Computed properties of Co2NiSi2 (R3m)

This crystal was built from Co2NiAl2 (Cm; itself made from Al by substitution) by replacing Al by Si.

Our DFT code relaxed the cell in r2SCAN, with our DFT code's soft PAW datasets, plane waves to 500 eV, Gaussian smearing of 0.1 eV. A copy was also relaxed with the hybrid HSE06 (our DFT code), PBEsol (our DFT code) and the machine-learned potential PET-OMat-S.

Computing times, on virtual CPUs of a shared AMD EPYC server
Method | k-points | One run
r2SCAN (our DFT code) | 11×11×11 | 69 s on 1 CPU
PBEsol (our DFT code) | 11×11×11 | 38 s on 1 CPU
r2SCAN (our DFT code, second run) | 11×11×11 | 1.9 min on 1 CPU
HSE06 (our DFT code) | 9×9×9 | 55 s on 4 CPUs
HSE12 (our DFT code) | 9×9×9 | 60 s on 4 CPUs
RPA@PBEsol (VASP) | n/a | not given
PET-OMat-S | n/a | under 1 s on 1 CPU
PBEsol+DMFT (w2dynamics) | 12×12×12 | not given
One run is the wall time to compute the 5-atom cell from scratch, at fixed geometry with those k-points, plus any analysis of its bands, orbitals and charges, which differs between methods. The RPA's time for a cell covers about twenty starts of its program, on the primitive cell and several k-meshes, which count as one run. DMFT's k-points and times are for primitive cells, which can have fewer atoms, and one run covers its bands and all the iterations of its loop.

The properties listed below are for a state with no moment on Co or Ni. HSE06 tends to make a metal's bands too wide and its moments too large, so a GGA is often nearer to measurement. The density of states is a broadened average over interpolated bands, and can be 20% or more from the value at the Fermi level itself.

The crystal is trigonal (R3m). Its primitive cell in JSON:
{"lattice_angstrom": [[4.3694, -1.8917, 0.4501], [4.3694, 1.8917, 0.4501], [-3.8841, 0.0, 2.7904]], "species": ["Si", "Si", "Co", "Co", "Ni"], "fractional": [[0.0015, 0.0015, 0.9985], [0.8005, 0.8005, 0.1995], [0.3991, 0.3991, 0.6009], [0.1834, 0.1834, 0.8166], [0.6155, 0.6155, 0.3845]]}

Property | r2SCAN | HSE06 | PBEsol | PET-OMat-S
Formation energy (eV/atom) | −0.316 | −0.207 | −0.514 | −0.417
Volume per atom (Å³) | 10.55 | 10.49 | 10.55 | 10.90
Bulk modulus (GPa) | 224 | n/a | 223 | 195
Density of states at E_F (states/eV per atom) | 0.47 | 0.34 | 0.48 | n/a
Shear modulus (GPa) | 87 | n/a | 85 | 70
Debye temperature from elasticity (K) | 525 | n/a | 517 | 472
Highest phonon at Γ (cm⁻¹) | n/a | n/a | 385 | 377

It has no band gap in r2SCAN, and the states at the Fermi level are mainly Co d. It has none in HSE06 or HSE12 either. Dynamical mean-field theory (PBEsol+DMFT in w2dynamics; U = 7.3 eV and J = 0.88 eV on Co d; U = 8.5 eV and J = 0.93 eV on Ni d) describes the paramagnet at 600 K. Such results depend on U and J. The paramagnet is a Fermi liquid. It has a mass enhancement of 1.4 and no large unscreened d moment.

At 0 K, PBEsol finds no imaginary vibration at the zone centre. The RPA's numerical error is about 5 meV per atom in a crystal with a clear gap and 15 in one without (40 in a magnetic metal), or at times three times that, so it doesn't resolve smaller differences. Its formation energies count from magnetic elements whose own energies can be 0.1 to 0.2 eV per atom off. In RPA@PBEsol (VASP), at the r2SCAN geometry and so with some strain energy, this crystal's formation energy from the elements is −0.266 eV/atom.